Crystal record: Ta2Ni2Ga (Cmmm)

Ta2Ni2Ga was derived from Ti2Ni2Ga (Cmmm) by replacing Ti by Ta.

How was it computed?
We optimised the atoms and lattice with plane-wave r2SCAN, keeping the symmetry. For comparison we relaxed it with PBEsol.

Computing times, on virtual CPUs of a shared AMD EPYC server
Method | k-points | One run
r2SCAN | 10×10×13 | 71 s on 1 CPU
PBEsol | 10×10×13 | 46 s on 1 CPU
r2SCAN (second run) | 10×10×13 | 1.9 min on 2 CPUs
HSE06 | 8×8×11 | 43 s on 6 CPUs
One run is the wall time to compute the 5-atom cell from scratch, at fixed geometry with those k-points, plus any analysis of its bands, orbitals and charges, which differs between methods.

The properties listed below are for a state with no moment on Ni. The plasma energy is the unscreened one, from the bands' slopes on the Fermi surface, which was sampled on a fine grid of its own, and not on the k-mesh. It is not the plasmon's energy, which is shifted by transitions between bands. Among metals that have been measured, Drude fits to optical data mostly come within 10% of such values for simple and noble metals. They are up to about 40% lower for transition metals and their compounds, and lower still for strongly correlated ones. The mean over directions is a root mean square. Spin-orbit coupling can matter with Ta: in tests on metals with 5d elements, it lowered the plasma energy by 5% typically and 17% at most. The product ρλ of resistivity and mean free path follows from the Fermi surface alone, which was sampled on a fine grid of its own, and not on the k-mesh. It assumes one mean free path λ for all electrons, and gives neither ρ nor λ by itself. The smaller it is, the less resistivity a thin film's or wire's surfaces add. As a guide to real films it is rough: among metals that have been measured, fits to resistivity against thickness match it for some, and are larger for most, at times tenfold. The mean over directions is a harmonic one. Spin-orbit coupling can matter with Ta: in tests on W and Pt, it raised ρλ by 10 to 25%.

Where are the atoms?
The crystal is orthorhombic (Cmmm). Its primitive cell in JSON:
{"lattice_angstrom": [[2.0455, -6.2114, 0.0], [2.0455, 6.2114, 0.0], [0.0, 0.0, 2.7697]], "species": ["Ta", "Ta", "Ni", "Ni", "Ga"], "fractional": [[0.8779, 0.1221, 0.0], [0.1221, 0.8779, 0.0], [0.6965, 0.3035, 0.5], [0.3035, 0.6965, 0.5], [0.5, 0.5, 0.5]]}

What does the calculation predict?
Property | Method and value
Formation energy (eV/atom) | r2SCAN gives −0.274, PBEsol gives −0.307
Volume per atom (Å³) | r2SCAN gives 14.08, PBEsol gives 13.91
Drude plasma energy (mean over directions), in eV | r2SCAN gives 4.71, PBEsol gives 4.71
Resistivity times mean free path, ρλ (mean over directions), in 10⁻¹⁶ Ω m² | r2SCAN gives 10.57, PBEsol gives 10.27

It has no band gap in r2SCAN, and the states at the Fermi level are mainly Ta d and Ni d. It has none in HSE06 either. The machine-learned potential SevenNet-l3i5 has no result, as it relaxes the crystal to another structure.

What is known of its stability?
At 0 K, PBEsol finds no imaginary vibration in a supercell of 400 atoms.